Crystal record: Hf4ZrC5 (I4/mmm)

The starting structure is that of HfC (Fm-3m), with 1/5 of the Hf replaced by Zr in one ordered arrangement.

PBE: plane-wave DFT (VASP), gave the structure
PET-OMat-S: machine-learned potential, relaxed for itself
r2SCAN: meta-GGA DFT (VASP), relaxed for itself

Computing times, on virtual CPUs of a shared server
Method | k-points | One run
PBE (VASP) | 9×9×9 | 3 min on 1 CPU
r2SCAN (VASP) | 9×9×9 | 2.8 min on 6 CPUs
PET-OMat-S | n/a | under 1 s on 1 CPU
One run is the wall time to compute the 10-atom cell from scratch, at fixed geometry with those k-points, plus any analysis of its bands, orbitals and charges, which differs between methods.

The density of states is a broadened average over interpolated bands, and can be 20% or more from the value at the Fermi level itself. The formation energy's elemental references include diamond-cubic C. The k-mesh alone can make changes of about 3% in the density of states, so its trend here is hardly resolved.

The crystal is tetragonal (I4/mmm). Its primitive cell in extended XYZ format, in Å:
10
Lattice="0 -3.2958 0 -3.2958 0 0 1.6479 -1.6479 -11.6437" pbc="T T T"
C 0 -3.296 -2.348
C -1.648 -1.648 -4.661
C 0 -3.296 -6.982
C -1.648 -1.648 -9.296
C -1.648 -1.648 0
Zr 0 0 0
Hf -1.648 -1.648 -2.341
Hf 0 -3.296 -4.663
Hf -1.648 -1.648 -6.981
Hf 0 -3.296 -9.302

Property | Method and value
Formation energy (eV/atom) | PBE gives −0.994, PET-OMat-S gives −0.986, r2SCAN gives −1.155
Volume per atom (Å³) | PBE gives 12.65, PET-OMat-S gives 12.63, r2SCAN gives 12.56
Bulk modulus (GPa) | PET-OMat-S gives 231
Density of states at E_F (states/eV per atom) | PBE gives 0.13, r2SCAN gives 0.11
Highest phonon at Γ (cm⁻¹) | PBE gives 598, PET-OMat-S gives 600

It has no band gap in PBE, and the states at the Fermi level are mainly C p and Hf d.

At 0 K, PBE finds no imaginary vibration at the zone centre.